Relaxed structures: LaYNi4In2

In LaYNi4In2, every Y atom was replaced by Ca or Sc. Each began in the structure of LaYNi4In2, and the atoms and the lattice relaxed within its symmetry.

LaYNi4In2 (P-6m2), relaxed in PBEsol (our DFT code):
{"group": "P-6m2", "cell": {"a": 4.381, "c": 8.703}, "sites": [["In", "2h", "1/3", "2/3", 0.264], ["La", "1e", "2/3", "1/3", 0], ["Ni", "2g", 0, 0, 0.1885], ["Ni", "2i", "2/3", "1/3", 0.3302], ["Y", "1b", 0, 0, 0.5]]}

LaYNi4In2 (P-6m2), relaxed in LDA (VASP):
{"group": "P-6m2", "cell": {"a": 4.337, "c": 8.594}, "sites": [["In", "2h", "1/3", "2/3", 0.2644], ["La", "1e", "2/3", "1/3", 0], ["Ni", "2g", 0, 0, 0.1871], ["Ni", "2i", "2/3", "1/3", 0.3321], ["Y", "1b", 0, 0, 0.5]]}

LaYNi4In2 (P-6m2), relaxed in GAM (VASP):
{"group": "P-6m2", "cell": {"a": 4.556, "c": 8.622}, "sites": [["In", "2h", "1/3", "2/3", 0.2673], ["La", "1e", "2/3", "1/3", 0], ["Ni", "2g", 0, 0, 0.1791], ["Ni", "2i", "2/3", "1/3", 0.337], ["Y", "1b", 0, 0, 0.5]]}

LaYNi4In2 (P-6m2), relaxed in r2SCAN+rVV10+SOC (our DFT code):
{"group": "P-6m2", "cell": {"a": 4.385, "c": 8.86}, "sites": [["In", "2h", "1/3", "2/3", 0.2642], ["La", "1e", "2/3", "1/3", 0], ["Ni", "2g", 0, 0, 0.1941], ["Ni", "2i", "2/3", "1/3", 0.3261], ["Y", "1b", 0, 0, 0.5]]}

LaYNi4In2 (P-6m2), relaxed in HSE06 (our DFT code):
{"group": "P-6m2", "cell": {"a": 4.416, "c": 8.896}, "sites": [["In", "2h", "1/3", "2/3", 0.2637], ["La", "1e", "2/3", "1/3", 0], ["Ni", "2g", 0, 0, 0.1954], ["Ni", "2i", "2/3", "1/3", 0.3244], ["Y", "1b", 0, 0, 0.5]]}

LaCaNi4In2 (P-6m2), relaxed in PBEsol (our DFT code):
{"group": "P-6m2", "cell": {"a": 4.376, "c": 9.271}, "sites": [["Ca", "1b", 0, 0, 0.5], ["In", "2h", "1/3", "2/3", 0.2596], ["La", "1e", "2/3", "1/3", 0], ["Ni", "2g", 0, 0, 0.2007], ["Ni", "2i", "2/3", "1/3", 0.2878]]}

LaCaNi4In2 (P-6m2), relaxed in LDA (VASP):
{"group": "P-6m2", "cell": {"a": 4.33, "c": 9.11}, "sites": [["Ca", "1b", 0, 0, 0.5], ["In", "2h", "1/3", "2/3", 0.2615], ["La", "1e", "2/3", "1/3", 0], ["Ni", "2g", 0, 0, 0.2], ["Ni", "2i", "2/3", "1/3", 0.2904]]}

LaCaNi4In2 (P-6m2), relaxed in GAM (VASP) (doubtful: it relaxed to a cell whose proportions differ from the given one's by over 8%):
{"group": "P-6m2", "cell": {"a": 4.57, "c": 8.741}, "sites": [["Ca", "1b", 0, 0, 0.5], ["In", "2h", "1/3", "2/3", 0.2624], ["La", "1e", "2/3", "1/3", 0], ["Ni", "2g", 0, 0, 0.1789], ["Ni", "2i", "2/3", "1/3", 0.3275]]}

LaCaNi4In2 (P-6m2), relaxed in r2SCAN+rVV10+SOC (our DFT code):
{"group": "P-6m2", "cell": {"a": 4.384, "c": 9.377}, "sites": [["Ca", "1b", 0, 0, 0.5], ["In", "2h", "1/3", "2/3", 0.2606], ["La", "1e", "2/3", "1/3", 0], ["Ni", "2g", 0, 0, 0.2038], ["Ni", "2i", "2/3", "1/3", 0.2861]]}

LaCaNi4In2 (P-6m2), relaxed in HSE06 (our DFT code):
{"group": "P-6m2", "cell": {"a": 4.42, "c": 9.354}, "sites": [["Ca", "1b", 0, 0, 0.5], ["In", "2h", "1/3", "2/3", 0.2575], ["La", "1e", "2/3", "1/3", 0], ["Ni", "2g", 0, 0, 0.2003], ["Ni", "2i", "2/3", "1/3", 0.2894]]}

LaScNi4In2 (P-6m2), relaxed in PBEsol (our DFT code):
{"group": "P-6m2", "cell": {"a": 4.36, "c": 8.358}, "sites": [["In", "2h", "1/3", "2/3", 0.2783], ["La", "1e", "2/3", "1/3", 0], ["Ni", "2g", 0, 0, 0.195], ["Ni", "2i", "2/3", "1/3", 0.3475], ["Sc", "1b", 0, 0, 0.5]]}

LaScNi4In2 (P-6m2), relaxed in LDA (VASP):
{"group": "P-6m2", "cell": {"a": 4.314, "c": 8.265}, "sites": [["In", "2h", "1/3", "2/3", 0.2791], ["La", "1e", "2/3", "1/3", 0], ["Ni", "2g", 0, 0, 0.1944], ["Ni", "2i", "2/3", "1/3", 0.3478], ["Sc", "1b", 0, 0, 0.5]]}

LaScNi4In2 (P-6m2), relaxed in GAM (VASP):
{"group": "P-6m2", "cell": {"a": 4.522, "c": 8.352}, "sites": [["In", "2h", "1/3", "2/3", 0.2847], ["La", "1e", "2/3", "1/3", 0], ["Ni", "2g", 0, 0, 0.188], ["Ni", "2i", "2/3", "1/3", 0.3469], ["Sc", "1b", 0, 0, 0.5]]}

LaScNi4In2 (P-6m2), relaxed in r2SCAN+rVV10+SOC (our DFT code):
{"group": "P-6m2", "cell": {"a": 4.365, "c": 8.458}, "sites": [["In", "2h", "1/3", "2/3", 0.279], ["La", "1e", "2/3", "1/3", 0], ["Ni", "2g", 0, 0, 0.199], ["Ni", "2i", "2/3", "1/3", 0.3482], ["Sc", "1b", 0, 0, 0.5]]}

LaScNi4In2 (P-6m2), relaxed in HSE06 (our DFT code):
{"group": "P-6m2", "cell": {"a": 4.393, "c": 8.521}, "sites": [["In", "2h", "1/3", "2/3", 0.2787], ["La", "1e", "2/3", "1/3", 0], ["Ni", "2g", 0, 0, 0.202], ["Ni", "2i", "2/3", "1/3", 0.3434], ["Sc", "1b", 0, 0, 0.5]]}

LaScNi4In2 (P-6m2), held on the lattice of LaYNi4In2, relaxed in r2SCAN (our DFT code):
{"group": "P-6m2", "cell": {"a": 4.402, "c": 8.959}, "sites": [["In", "2h", "1/3", "2/3", 0.278], ["La", "1e", "2/3", "1/3", 0], ["Ni", "2g", 0, 0, 0.2134], ["Ni", "2i", "2/3", "1/3", 0.3471], ["Sc", "1b", 0, 0, 0.5]]}

LaScNi4In2 (P-6m2), held on the lattice of LaYNi4In2, relaxed in PBEsol (our DFT code):
{"group": "P-6m2", "cell": {"a": 4.381, "c": 8.704}, "sites": [["In", "2h", "1/3", "2/3", 0.2781], ["La", "1e", "2/3", "1/3", 0], ["Ni", "2g", 0, 0, 0.2056], ["Ni", "2i", "2/3", "1/3", 0.3475], ["Sc", "1b", 0, 0, 0.5]]}

LaScNi4In2 (P-6m2), held on the lattice of LaYNi4In2, relaxed in LDA (VASP):
{"group": "P-6m2", "cell": {"a": 4.337, "c": 8.596}, "sites": [["In", "2h", "1/3", "2/3", 0.2788], ["La", "1e", "2/3", "1/3", 0], ["Ni", "2g", 0, 0, 0.2047], ["Ni", "2i", "2/3", "1/3", 0.3481], ["Sc", "1b", 0, 0, 0.5]]}

LaScNi4In2 (P-6m2), held on the lattice of LaYNi4In2, relaxed in GAM (VASP):
{"group": "P-6m2", "cell": {"a": 4.557, "c": 8.622}, "sites": [["In", "2h", "1/3", "2/3", 0.2865], ["La", "1e", "2/3", "1/3", 0], ["Ni", "2g", 0, 0, 0.1941], ["Ni", "2i", "2/3", "1/3", 0.3474], ["Sc", "1b", 0, 0, 0.5]]}

LaScNi4In2 (P-6m2), held on the lattice of LaYNi4In2, relaxed in r2SCAN+rVV10+SOC (our DFT code):
{"group": "P-6m2", "cell": {"a": 4.385, "c": 8.863}, "sites": [["In", "2h", "1/3", "2/3", 0.2781], ["La", "1e", "2/3", "1/3", 0], ["Ni", "2g", 0, 0, 0.2102], ["Ni", "2i", "2/3", "1/3", 0.348], ["Sc", "1b", 0, 0, 0.5]]}

LaScNi4In2 (P-6m2), held on the lattice of LaYNi4In2, relaxed in HSE06 (our DFT code):
{"group": "P-6m2", "cell": {"a": 4.416, "c": 8.898}, "sites": [["In", "2h", "1/3", "2/3", 0.278], ["La", "1e", "2/3", "1/3", 0], ["Ni", "2g", 0, 0, 0.2118], ["Ni", "2i", "2/3", "1/3", 0.341], ["Sc", "1b", 0, 0, 0.5]]}
